Relaxed structures: CsNa2P

In CsNa2P, every Cs atom was replaced by K or Rb. Each began in the structure of CsNa2P, and the atoms and the lattice relaxed within its symmetry.

CsNa2P (Pmmn), relaxed in AM05 (VASP):
{"group": "Pmmn", "origin": 2, "cell": {"a": 4.986, "b": 6.887, "c": 7.422}, "sites": [["Cs", "2a", 0.25, 0.25, 0.9318], ["Na", "4e", 0.25, 0.034, 0.3966], ["P", "2b", 0.25, 0.75, 0.6905]]}

CsNa2P (Pmmn), relaxed in r2SCAN0 (our DFT code):
{"group": "Pmmn", "origin": 2, "cell": {"a": 4.955, "b": 7.005, "c": 7.286}, "sites": [["Cs", "2a", 0.25, 0.25, 0.9251], ["Na", "4e", 0.25, 0.0395, 0.3974], ["P", "2b", 0.25, 0.75, 0.6824]]}

CsNa2P (Pmmn), relaxed in PBEsol+D3(BJ) (SIESTA):
{"group": "Pmmn", "origin": 2, "cell": {"a": 4.87, "b": 6.673, "c": 7.111}, "sites": [["Cs", "2a", 0.25, 0.25, 0.9257], ["Na", "4e", 0.25, 0.0294, 0.39], ["P", "2b", 0.25, 0.75, 0.6984]]}

KNa2P (Pmmn), relaxed in r2SCAN0 (our DFT code):
{"group": "Pmmn", "origin": 2, "cell": {"a": 4.909, "b": 6.458, "c": 6.988}, "sites": [["K", "2a", 0.25, 0.25, 0.9369], ["Na", "4e", 0.25, 0.0242, 0.3836], ["P", "2b", 0.25, 0.75, 0.7143]]}

RbNa2P (Pmmn), relaxed in AM05 (VASP):
{"group": "Pmmn", "origin": 2, "cell": {"a": 4.965, "b": 6.645, "c": 7.269}, "sites": [["Na", "4e", 0.25, 0.0272, 0.39], ["P", "2b", 0.25, 0.75, 0.7038], ["Rb", "2a", 0.25, 0.25, 0.9351]]}

RbNa2P (Pmmn), relaxed in r2SCAN0 (our DFT code):
{"group": "Pmmn", "origin": 2, "cell": {"a": 4.938, "b": 6.716, "c": 7.138}, "sites": [["Na", "4e", 0.25, 0.0316, 0.3902], ["P", "2b", 0.25, 0.75, 0.6992], ["Rb", "2a", 0.25, 0.25, 0.9306]]}

RbNa2P (Pmmn), relaxed in PBEsol+D3(BJ) (SIESTA):
{"group": "Pmmn", "origin": 2, "cell": {"a": 4.874, "b": 6.543, "c": 6.815}, "sites": [["Na", "4e", 0.25, 0.0253, 0.3814], ["P", "2b", 0.25, 0.75, 0.7112], ["Rb", "2a", 0.25, 0.25, 0.9219]]}

RbNa2P (Pmmn), held on the lattice of CsNa2P, relaxed in r2SCAN (our DFT code):
{"group": "Pmmn", "origin": 2, "cell": {"a": 4.972, "b": 6.978, "c": 7.37}, "sites": [["Na", "4e", 0.25, 0.0351, 0.394], ["P", "2b", 0.25, 0.75, 0.6925], ["Rb", "2a", 0.25, 0.25, 0.9373]]}

RbNa2P (Pmmn), held on the lattice of CsNa2P, relaxed in r2SCAN0 (our DFT code):
{"group": "Pmmn", "origin": 2, "cell": {"a": 4.955, "b": 7.004, "c": 7.286}, "sites": [["Na", "4e", 0.25, 0.0367, 0.394], ["P", "2b", 0.25, 0.75, 0.6917], ["Rb", "2a", 0.25, 0.25, 0.9355]]}

RbNa2P (Pmmn), held on the lattice of CsNa2P, relaxed in PBEsol+D3(BJ) (SIESTA):
{"group": "Pmmn", "origin": 2, "cell": {"a": 4.87, "b": 6.673, "c": 7.111}, "sites": [["Na", "4e", 0.25, 0.0273, 0.386], ["P", "2b", 0.25, 0.75, 0.7063], ["Rb", "2a", 0.25, 0.25, 0.9302]]}
